Relaxed structures: YPd5Te

In YPd5Te, every Pd atom was replaced by Cu or Pt. Each began in the structure of YPd5Te, and the atoms and the lattice relaxed within its symmetry.

YPd5Te (P4/mmm), relaxed in LDA (VASP):
{"group": "P4/mmm", "cell": {"a": 4.075, "c": 7.32}, "sites": [["Pd", "1c", 0.5, 0.5, 0], ["Pd", "4i", 0, 0.5, 0.2708], ["Te", "1d", 0.5, 0.5, 0.5], ["Y", "1a", 0, 0, 0]]}

YPd5Te (P4/mmm), relaxed in vdW-DF3-opt2 (Quantum ESPRESSO):
{"group": "P4/mmm", "cell": {"a": 4.14, "c": 7.508}, "sites": [["Pd", "1c", 0.5, 0.5, 0], ["Pd", "4i", 0, 0.5, 0.2678], ["Te", "1d", 0.5, 0.5, 0.5], ["Y", "1a", 0, 0, 0]]}

YPd5Te (P4/mmm), relaxed in HSE06 (our DFT code):
{"group": "P4/mmm", "cell": {"a": 4.254, "c": 7.051}, "sites": [["Pd", "1c", 0.5, 0.5, 0], ["Pd", "4i", 0, 0.5, 0.2765], ["Te", "1d", 0.5, 0.5, 0.5], ["Y", "1a", 0, 0, 0]]}

YPd5Te (P4/mmm), relaxed in HISS (our DFT code):
{"group": "P4/mmm", "cell": {"a": 4.265, "c": 6.998}, "sites": [["Pd", "1c", 0.5, 0.5, 0], ["Pd", "4i", 0, 0.5, 0.2771], ["Te", "1d", 0.5, 0.5, 0.5], ["Y", "1a", 0, 0, 0]]}

YPd5Te (P4/mmm), relaxed in WC (SIESTA):
{"group": "P4/mmm", "cell": {"a": 4.111, "c": 7.489}, "sites": [["Pd", "1c", 0.5, 0.5, 0], ["Pd", "4i", 0, 0.5, 0.2655], ["Te", "1d", 0.5, 0.5, 0.5], ["Y", "1a", 0, 0, 0]]}

YCu5Te (P4/mmm), unstable to distortion according to a learned potential, relaxed in PBEsol (our DFT code) (doubtful: two programs disagree under PBEsol):
{"group": "P4/mmm", "cell": {"a": 3.907, "c": 7.759}, "sites": [["Cu", "1c", 0.5, 0.5, 0], ["Cu", "4i", 0, 0.5, 0.2602], ["Te", "1d", 0.5, 0.5, 0.5], ["Y", "1a", 0, 0, 0]]}

YCu5Te (P4/mmm), unstable to distortion according to a learned potential, relaxed in LDA (VASP):
{"group": "P4/mmm", "cell": {"a": 3.864, "c": 7.69}, "sites": [["Cu", "1c", 0.5, 0.5, 0], ["Cu", "4i", 0, 0.5, 0.2595], ["Te", "1d", 0.5, 0.5, 0.5], ["Y", "1a", 0, 0, 0]]}

YCu5Te (P4/mmm), unstable to distortion according to a learned potential, relaxed in vdW-DF3-opt2 (Quantum ESPRESSO):
{"group": "P4/mmm", "cell": {"a": 3.94, "c": 7.809}, "sites": [["Cu", "1c", 0.5, 0.5, 0], ["Cu", "4i", 0, 0.5, 0.2582], ["Te", "1d", 0.5, 0.5, 0.5], ["Y", "1a", 0, 0, 0]]}

YCu5Te (P4/mmm), unstable to distortion according to a learned potential, relaxed in r2SCAN+SOC (our DFT code):
{"group": "P4/mmm", "cell": {"a": 3.953, "c": 7.829}, "sites": [["Cu", "1c", 0.5, 0.5, 0], ["Cu", "4i", 0, 0.5, 0.2606], ["Te", "1d", 0.5, 0.5, 0.5], ["Y", "1a", 0, 0, 0]]}

YCu5Te (P4/mmm), unstable to distortion according to a learned potential, relaxed in HSE06 (our DFT code):
{"group": "P4/mmm", "cell": {"a": 4.037, "c": 7.802}, "sites": [["Cu", "1c", 0.5, 0.5, 0], ["Cu", "4i", 0, 0.5, 0.2662], ["Te", "1d", 0.5, 0.5, 0.5], ["Y", "1a", 0, 0, 0]]}

YCu5Te (P4/mmm), unstable to distortion according to a learned potential, relaxed in HISS (our DFT code):
{"group": "P4/mmm", "cell": {"a": 4.041, "c": 7.809}, "sites": [["Cu", "1c", 0.5, 0.5, 0], ["Cu", "4i", 0, 0.5, 0.2687], ["Te", "1d", 0.5, 0.5, 0.5], ["Y", "1a", 0, 0, 0]]}

YCu5Te (P4/mmm), unstable to distortion according to a learned potential, relaxed in WC (SIESTA):
{"group": "P4/mmm", "cell": {"a": 3.883, "c": 7.941}, "sites": [["Cu", "1c", 0.5, 0.5, 0], ["Cu", "4i", 0, 0.5, 0.2551], ["Te", "1d", 0.5, 0.5, 0.5], ["Y", "1a", 0, 0, 0]]}

YPt5Te (P4/mmm), relaxed in PBEsol (our DFT code) (doubtful: two programs disagree under PBEsol):
{"group": "P4/mmm", "cell": {"a": 4.035, "c": 7.751}, "sites": [["Pt", "1c", 0.5, 0.5, 0], ["Pt", "4i", 0, 0.5, 0.267], ["Te", "1d", 0.5, 0.5, 0.5], ["Y", "1a", 0, 0, 0]]}

YPt5Te (P4/mmm), relaxed in LDA (VASP):
{"group": "P4/mmm", "cell": {"a": 4.01, "c": 7.728}, "sites": [["Pt", "1c", 0.5, 0.5, 0], ["Pt", "4i", 0, 0.5, 0.2663], ["Te", "1d", 0.5, 0.5, 0.5], ["Y", "1a", 0, 0, 0]]}

YPt5Te (P4/mmm), relaxed in vdW-DF3-opt2 (Quantum ESPRESSO):
{"group": "P4/mmm", "cell": {"a": 4.057, "c": 7.879}, "sites": [["Pt", "1c", 0.5, 0.5, 0], ["Pt", "4i", 0, 0.5, 0.2634], ["Te", "1d", 0.5, 0.5, 0.5], ["Y", "1a", 0, 0, 0]]}

YPt5Te (P4/mmm), relaxed in r2SCAN+SOC (our DFT code):
{"group": "P4/mmm", "cell": {"a": 4.062, "c": 7.801}, "sites": [["Pt", "1c", 0.5, 0.5, 0], ["Pt", "4i", 0, 0.5, 0.2673], ["Te", "1d", 0.5, 0.5, 0.5], ["Y", "1a", 0, 0, 0]]}

YPt5Te (P4/mmm), relaxed in HSE06 (our DFT code):
{"group": "P4/mmm", "cell": {"a": 4.106, "c": 7.556}, "sites": [["Pt", "1c", 0.5, 0.5, 0], ["Pt", "4i", 0, 0.5, 0.2712], ["Te", "1d", 0.5, 0.5, 0.5], ["Y", "1a", 0, 0, 0]]}

YPt5Te (P4/mmm), relaxed in HISS (our DFT code):
{"group": "P4/mmm", "cell": {"a": 4.106, "c": 7.492}, "sites": [["Pt", "1c", 0.5, 0.5, 0], ["Pt", "4i", 0, 0.5, 0.2727], ["Te", "1d", 0.5, 0.5, 0.5], ["Y", "1a", 0, 0, 0]]}

YPt5Te (P4/mmm), relaxed in WC (SIESTA):
{"group": "P4/mmm", "cell": {"a": 4.037, "c": 7.888}, "sites": [["Pt", "1c", 0.5, 0.5, 0], ["Pt", "4i", 0, 0.5, 0.2603], ["Te", "1d", 0.5, 0.5, 0.5], ["Y", "1a", 0, 0, 0]]}

YCu5Te (P4/mmm), held on the lattice of YPd5Te, relaxed in r2SCAN (our DFT code) (doubtful: two programs disagree under PBEsol):
{"group": "P4/mmm", "cell": {"a": 4.178, "c": 7.346}, "sites": [["Cu", "1c", 0.5, 0.5, 0], ["Cu", "4i", 0, 0.5, 0.2604], ["Te", "1d", 0.5, 0.5, 0.5], ["Y", "1a", 0, 0, 0]]}

YCu5Te (P4/mmm), held on the lattice of YPd5Te, relaxed in PBEsol (our DFT code) (doubtful: two programs disagree under PBEsol):
{"group": "P4/mmm", "cell": {"a": 4.121, "c": 7.335}, "sites": [["Cu", "1c", 0.5, 0.5, 0], ["Cu", "4i", 0, 0.5, 0.2599], ["Te", "1d", 0.5, 0.5, 0.5], ["Y", "1a", 0, 0, 0]]}

YCu5Te (P4/mmm), held on the lattice of YPd5Te, relaxed in LDA (VASP):
{"group": "P4/mmm", "cell": {"a": 4.075, "c": 7.32}, "sites": [["Cu", "1c", 0.5, 0.5, 0], ["Cu", "4i", 0, 0.5, 0.2584], ["Te", "1d", 0.5, 0.5, 0.5], ["Y", "1a", 0, 0, 0]]}

YCu5Te (P4/mmm), held on the lattice of YPd5Te, relaxed in vdW-DF3-opt2 (Quantum ESPRESSO):
{"group": "P4/mmm", "cell": {"a": 4.14, "c": 7.508}, "sites": [["Cu", "1c", 0.5, 0.5, 0], ["Cu", "4i", 0, 0.5, 0.2568], ["Te", "1d", 0.5, 0.5, 0.5], ["Y", "1a", 0, 0, 0]]}

YCu5Te (P4/mmm), held on the lattice of YPd5Te, relaxed in r2SCAN+SOC (our DFT code):
{"group": "P4/mmm", "cell": {"a": 4.175, "c": 7.356}, "sites": [["Cu", "1c", 0.5, 0.5, 0], ["Cu", "4i", 0, 0.5, 0.2602], ["Te", "1d", 0.5, 0.5, 0.5], ["Y", "1a", 0, 0, 0]]}

YCu5Te (P4/mmm), held on the lattice of YPd5Te, relaxed in HSE06 (our DFT code):
{"group": "P4/mmm", "cell": {"a": 4.254, "c": 7.052}, "sites": [["Cu", "1c", 0.5, 0.5, 0], ["Cu", "4i", 0, 0.5, 0.2649], ["Te", "1d", 0.5, 0.5, 0.5], ["Y", "1a", 0, 0, 0]]}

YCu5Te (P4/mmm), held on the lattice of YPd5Te, relaxed in HISS (our DFT code):
{"group": "P4/mmm", "cell": {"a": 4.265, "c": 6.998}, "sites": [["Cu", "1c", 0.5, 0.5, 0], ["Cu", "4i", 0, 0.5, 0.2673], ["Te", "1d", 0.5, 0.5, 0.5], ["Y", "1a", 0, 0, 0]]}

YCu5Te (P4/mmm), held on the lattice of YPd5Te, relaxed in WC (SIESTA):
{"group": "P4/mmm", "cell": {"a": 4.112, "c": 7.486}, "sites": [["Cu", "1c", 0.5, 0.5, 0], ["Cu", "4i", 0, 0.5, 0.254], ["Te", "1d", 0.5, 0.5, 0.5], ["Y", "1a", 0, 0, 0]]}
